Relaxed structures: TiFe2Sn

Films of TiFe2Sn with (110) faces were cut to different thicknesses. Each has the bulk's composition, and bare surfaces. The in-plane lattice was held at the bulk's, and all atoms relaxed.

The (110) surface of TiFe2Sn (Fm-3m), 4.2 Å film, relaxed in PBEsol (doubtful):
8
Lattice="4.2145 0 0 0 5.9602 0 0 0 15.1072" pbc="T T F"
Sn 2.107 0 6.125
Ti 2.107 2.98 6.541
Fe 0 1.345 6.818
Fe 0 4.615 6.818
Fe 2.107 1.635 8.29
Fe 2.107 4.325 8.29
Ti 0 0 8.566
Sn 0 2.98 8.982

The (110) surface of TiFe2Sn (Fm-3m), 6.3 Å film, relaxed in PBEsol (doubtful):
12
Lattice="4.2145 0 0 0 5.9602 0 0 0 17.2145" pbc="T T F"
Sn 2.107 0 6.239
Fe 0 1.402 6.643
Ti 2.107 2.98 6.595
Fe 0 4.558 6.643
Ti 0 0 8.607
Fe 2.107 1.478 8.607
Sn 0 2.98 8.607
Fe 2.107 4.482 8.607
Fe 0 1.402 10.571
Ti 2.107 2.98 10.62
Fe 0 4.558 10.571
Sn 2.107 0 10.976

The (110) surface of TiFe2Sn (Fm-3m), 8.4 Å film, relaxed in PBEsol (doubtful):
16
Lattice="4.2145 0 0 0 5.9602 0 0 0 19.3217" pbc="T T F"
Sn 2.107 0 6.212
Ti 2.107 2.98 6.58
Fe 0 1.402 6.671
Fe 0 4.558 6.671
Fe 2.107 1.49 8.528
Fe 2.107 4.47 8.528
Ti 0 0 8.584
Sn 0 2.98 8.671
Sn 2.107 0 10.651
Ti 2.107 2.98 10.738
Fe 0 1.49 10.794
Fe 0 4.471 10.794
Ti 0 0 12.741
Fe 2.107 1.578 12.651
Fe 2.107 4.382 12.651
Sn 0 2.98 13.11

The (110) surface of TiFe2Sn (Fm-3m), 10.5 Å film, relaxed in PBEsol (doubtful):
20
Lattice="4.2145 0 0 0 5.9602 0 0 0 21.429" pbc="T T F"
Sn 2.107 0 6.232
Ti 2.107 2.98 6.587
Fe 0 1.399 6.653
Fe 0 4.561 6.653
Ti 0 0 8.578
Fe 2.107 1.487 8.568
Sn 0 2.98 8.636
Fe 2.107 4.473 8.568
Sn 2.107 0 10.714
Fe 0 1.487 10.714
Ti 2.107 2.98 10.714
Fe 0 4.473 10.714
Sn 0 2.98 12.793
Ti 0 0 12.851
Fe 2.107 1.487 12.861
Fe 2.107 4.473 12.861
Fe 0 1.399 14.776
Ti 2.107 2.98 14.842
Fe 0 4.561 14.776
Sn 2.107 0 15.197
